Relaxed structures: HfTa2WC4

Biaxial strain was applied to HfTa2WC4 in the (0001) plane. Positive strain is tensile. The atoms and the rest of the lattice relaxed, so that the only stress is the imposed one.

HfTa2WC4 (R3m), relaxed in r2SCAN (VASP):
{"group": "R3m", "cell": {"a": 3.162, "c": 62.11}, "sites": [["C", "3a", 0, 0, 0.0639], ["C", "3a", 0, 0, 0.1874], ["C", "3a", 0, 0, 0.3118], ["C", "3a", 0, 0, 0.437], ["C", "3a", 0, 0, 0.562], ["C", "3a", 0, 0, 0.6867], ["C", "3a", 0, 0, 0.8142], ["C", "3a", 0, 0, 0.9371], ["Hf", "3a", 0, 0, 0.1255], ["Hf", "3a", 0, 0, 0.3754], ["Ta", "3a", 0, 0, 0.2494], ["Ta", "3a", 0, 0, 0.6249], ["Ta", "3a", 0, 0, 0.8749], ["Ta", "3a", 0, 0, 0.9991], ["W", "3a", 0, 0, 0.5005], ["W", "3a", 0, 0, 0.7503]]}

HfTa2WC4 (R3m), -1% biaxial strain in the (0001) plane, relaxed in r2SCAN (VASP):
{"group": "R3m", "cell": {"a": 3.131, "c": 62.517}, "sites": [["C", "3a", 0, 0, 0.0629], ["C", "3a", 0, 0, 0.1859], ["C", "3a", 0, 0, 0.3133], ["C", "3a", 0, 0, 0.438], ["C", "3a", 0, 0, 0.563], ["C", "3a", 0, 0, 0.6882], ["C", "3a", 0, 0, 0.8126], ["C", "3a", 0, 0, 0.9361], ["Hf", "3a", 0, 0, 0.6246], ["Hf", "3a", 0, 0, 0.8745], ["Ta", "3a", 0, 0, 0.0009], ["Ta", "3a", 0, 0, 0.1251], ["Ta", "3a", 0, 0, 0.3752], ["Ta", "3a", 0, 0, 0.7506], ["W", "3a", 0, 0, 0.2497], ["W", "3a", 0, 0, 0.4995]]}

HfTa2WC4 (R3m), -1% biaxial strain in the (0001) plane, relaxed in PBEsol (Quantum ESPRESSO):
{"group": "R3m", "cell": {"a": 3.112, "c": 62.22}, "sites": [["C", "3a", 0, 0, 0.064], ["C", "3a", 0, 0, 0.1874], ["C", "3a", 0, 0, 0.3117], ["C", "3a", 0, 0, 0.4369], ["C", "3a", 0, 0, 0.5621], ["C", "3a", 0, 0, 0.6865], ["C", "3a", 0, 0, 0.8143], ["C", "3a", 0, 0, 0.937], ["Hf", "3a", 0, 0, 0.1256], ["Hf", "3a", 0, 0, 0.3752], ["Ta", "3a", 0, 0, 0.2494], ["Ta", "3a", 0, 0, 0.6247], ["Ta", "3a", 0, 0, 0.875], ["Ta", "3a", 0, 0, 0.999], ["W", "3a", 0, 0, 0.5006], ["W", "3a", 0, 0, 0.7503]]}

HfTa2WC4 (R3m), -2% biaxial strain in the (0001) plane, relaxed in r2SCAN (VASP):
{"group": "R3m", "cell": {"a": 3.099, "c": 62.964}, "sites": [["C", "3a", 0, 0, 0.0629], ["C", "3a", 0, 0, 0.1859], ["C", "3a", 0, 0, 0.3133], ["C", "3a", 0, 0, 0.4379], ["C", "3a", 0, 0, 0.563], ["C", "3a", 0, 0, 0.6882], ["C", "3a", 0, 0, 0.8126], ["C", "3a", 0, 0, 0.9361], ["Hf", "3a", 0, 0, 0.6247], ["Hf", "3a", 0, 0, 0.8745], ["Ta", "3a", 0, 0, 0.0008], ["Ta", "3a", 0, 0, 0.125], ["Ta", "3a", 0, 0, 0.3752], ["Ta", "3a", 0, 0, 0.7505], ["W", "3a", 0, 0, 0.2497], ["W", "3a", 0, 0, 0.4996]]}

HfTa2WC4 (R3m), -2% biaxial strain in the (0001) plane, relaxed in PBEsol (Quantum ESPRESSO):
{"group": "R3m", "cell": {"a": 3.081, "c": 62.678}, "sites": [["C", "3a", 0, 0, 0.0639], ["C", "3a", 0, 0, 0.1875], ["C", "3a", 0, 0, 0.3117], ["C", "3a", 0, 0, 0.4369], ["C", "3a", 0, 0, 0.5621], ["C", "3a", 0, 0, 0.6865], ["C", "3a", 0, 0, 0.8143], ["C", "3a", 0, 0, 0.9371], ["Hf", "3a", 0, 0, 0.1256], ["Hf", "3a", 0, 0, 0.3752], ["Ta", "3a", 0, 0, 0.2495], ["Ta", "3a", 0, 0, 0.6247], ["Ta", "3a", 0, 0, 0.8751], ["Ta", "3a", 0, 0, 0.9991], ["W", "3a", 0, 0, 0.5006], ["W", "3a", 0, 0, 0.7503]]}

HfTa2WC4 (R3m), -3% biaxial strain in the (0001) plane, relaxed in r2SCAN (VASP):
{"group": "R3m", "cell": {"a": 3.068, "c": 63.43}, "sites": [["C", "3a", 0, 0, 0.0629], ["C", "3a", 0, 0, 0.186], ["C", "3a", 0, 0, 0.3133], ["C", "3a", 0, 0, 0.4379], ["C", "3a", 0, 0, 0.563], ["C", "3a", 0, 0, 0.6882], ["C", "3a", 0, 0, 0.8125], ["C", "3a", 0, 0, 0.9362], ["Hf", "3a", 0, 0, 0.6248], ["Hf", "3a", 0, 0, 0.8746], ["Ta", "3a", 0, 0, 0.0008], ["Ta", "3a", 0, 0, 0.1249], ["Ta", "3a", 0, 0, 0.3752], ["Ta", "3a", 0, 0, 0.7505], ["W", "3a", 0, 0, 0.2497], ["W", "3a", 0, 0, 0.4996]]}

HfTa2WC4 (R3m), -3% biaxial strain in the (0001) plane, relaxed in PBEsol (Quantum ESPRESSO):
{"group": "R3m", "cell": {"a": 3.049, "c": 63.17}, "sites": [["C", "3a", 0, 0, 0.0629], ["C", "3a", 0, 0, 0.1858], ["C", "3a", 0, 0, 0.3135], ["C", "3a", 0, 0, 0.4378], ["C", "3a", 0, 0, 0.5631], ["C", "3a", 0, 0, 0.6882], ["C", "3a", 0, 0, 0.8125], ["C", "3a", 0, 0, 0.9361], ["Hf", "3a", 0, 0, 0.6249], ["Hf", "3a", 0, 0, 0.8745], ["Ta", "3a", 0, 0, 0.0009], ["Ta", "3a", 0, 0, 0.1248], ["Ta", "3a", 0, 0, 0.3753], ["Ta", "3a", 0, 0, 0.7505], ["W", "3a", 0, 0, 0.2497], ["W", "3a", 0, 0, 0.4995]]}

HfTa2WC4 (R3m), -3% biaxial strain in the (0001) plane, other dimensions held, relaxed in r2SCAN (VASP):
{"group": "R3m", "cell": {"a": 3.068, "c": 62.101}, "sites": [["C", "3a", 0, 0, 0.0629], ["C", "3a", 0, 0, 0.186], ["C", "3a", 0, 0, 0.3132], ["C", "3a", 0, 0, 0.438], ["C", "3a", 0, 0, 0.563], ["C", "3a", 0, 0, 0.6882], ["C", "3a", 0, 0, 0.8126], ["C", "3a", 0, 0, 0.9361], ["Hf", "3a", 0, 0, 0.6247], ["Hf", "3a", 0, 0, 0.8745], ["Ta", "3a", 0, 0, 0.0008], ["Ta", "3a", 0, 0, 0.125], ["Ta", "3a", 0, 0, 0.3752], ["Ta", "3a", 0, 0, 0.7505], ["W", "3a", 0, 0, 0.2497], ["W", "3a", 0, 0, 0.4996]]}

HfTa2WC4 (R3m), -3% biaxial strain in the (0001) plane, other dimensions held, relaxed in PBEsol (Quantum ESPRESSO):
{"group": "R3m", "cell": {"a": 3.049, "c": 61.771}, "sites": [["C", "3a", 0, 0, 0.0629], ["C", "3a", 0, 0, 0.1858], ["C", "3a", 0, 0, 0.3134], ["C", "3a", 0, 0, 0.4379], ["C", "3a", 0, 0, 0.563], ["C", "3a", 0, 0, 0.6882], ["C", "3a", 0, 0, 0.8126], ["C", "3a", 0, 0, 0.9361], ["Hf", "3a", 0, 0, 0.6248], ["Hf", "3a", 0, 0, 0.8744], ["Ta", "3a", 0, 0, 0.0009], ["Ta", "3a", 0, 0, 0.125], ["Ta", "3a", 0, 0, 0.3753], ["Ta", "3a", 0, 0, 0.7505], ["W", "3a", 0, 0, 0.2497], ["W", "3a", 0, 0, 0.4994]]}
